Relaxed structures: ScTaAl2

Biaxial strain was applied to ScTaAl2 in the (001) plane. Positive strain is tensile. Indices refer to the conventional cell of the ordered crystal (Pmn21). The atoms and the rest of the lattice relaxed, so that the only stress is the imposed one.

ScTaAl2 (Pmn21), relaxed in PBEsol (GPAW):
{"group": "Pmn2_1", "cell": {"a": 3.769, "b": 7.461, "c": 5.222}, "sites": [["Al", "2a", 0, 0.2275, 0.8438], ["Al", "2a", 0, 0.7025, 0.657], ["Sc", "2a", 0, 0.063, 0.3681], ["Ta", "2a", 0, 0.5524, 0.1311]]}

ScTaAl2 (Pmn21), -2% biaxial strain in the (001) plane, relaxed in PBEsol (GPAW):
{"group": "Pmn2_1", "cell": {"a": 3.694, "b": 7.312, "c": 5.319}, "sites": [["Al", "2a", 0, 0.223, 0.8476], ["Al", "2a", 0, 0.7004, 0.6522], ["Sc", "2a", 0, 0.0704, 0.3754], ["Ta", "2a", 0, 0.5603, 0.1249]]}

ScTaAl2 (Pmn21), -1% biaxial strain in the (001) plane, relaxed in PBEsol (GPAW):
{"group": "Pmn2_1", "cell": {"a": 3.731, "b": 7.386, "c": 5.27}, "sites": [["Al", "2a", 0, 0.2253, 0.8458], ["Al", "2a", 0, 0.7013, 0.6545], ["Sc", "2a", 0, 0.0667, 0.3718], ["Ta", "2a", 0, 0.5563, 0.1279]]}

ScTaAl2 (Pmn21), +1% biaxial strain in the (001) plane, relaxed in PBEsol (GPAW):
{"group": "Pmn2_1", "cell": {"a": 3.807, "b": 7.536, "c": 5.171}, "sites": [["Al", "2a", 0, 0.2299, 0.8415], ["Al", "2a", 0, 0.7039, 0.6597], ["Sc", "2a", 0, 0.0592, 0.3643], ["Ta", "2a", 0, 0.5481, 0.1345]]}

ScTaAl2 (Pmn21), +2% biaxial strain in the (001) plane, relaxed in PBEsol (GPAW):
{"group": "Pmn2_1", "cell": {"a": 3.845, "b": 7.61, "c": 5.114}, "sites": [["Al", "2a", 0, 0.2323, 0.8385], ["Al", "2a", 0, 0.7056, 0.663], ["Sc", "2a", 0, 0.0551, 0.36], ["Ta", "2a", 0, 0.5434, 0.1384]]}

ScTaAl2 (Pmn21), +2% biaxial strain in the (001) plane, other dimensions held, relaxed in PBEsol (GPAW):
{"group": "Pmn2_1", "cell": {"a": 3.845, "b": 7.61, "c": 5.222}, "sites": [["Al", "2a", 0, 0.2309, 0.8424], ["Al", "2a", 0, 0.7022, 0.6588], ["Sc", "2a", 0, 0.06, 0.3649], ["Ta", "2a", 0, 0.548, 0.1339]]}
